Relaxed structures: PtCu3As2

In PtCu3As2, every Pt atom was replaced by Ni, Pd or Au. Each began in the structure of PtCu3As2, and the atoms and the lattice relaxed within its symmetry.

PtCu3As2 (P-4m2), unstable to distortion according to a learned potential, relaxed in LDA (GPAW):
{"group": "P-4m2", "cell": {"a": 3.822, "c": 5.841}, "sites": [["As", "2g", 0, 0.5, 0.2954], ["Cu", "1b", 0.5, 0.5, 0], ["Cu", "2g", 0, 0.5, 0.7001], ["Pt", "1a", 0, 0, 0]]}

NiCu3As2 (P-4m2), held on the lattice of PtCu3As2, relaxed in LDA (GPAW):
{"group": "P-4m2", "cell": {"a": 3.822, "c": 5.841}, "sites": [["As", "2g", 0, 0.5, 0.2761], ["Cu", "1b", 0.5, 0.5, 0], ["Cu", "2g", 0, 0.5, 0.7034], ["Ni", "1a", 0, 0, 0]]}
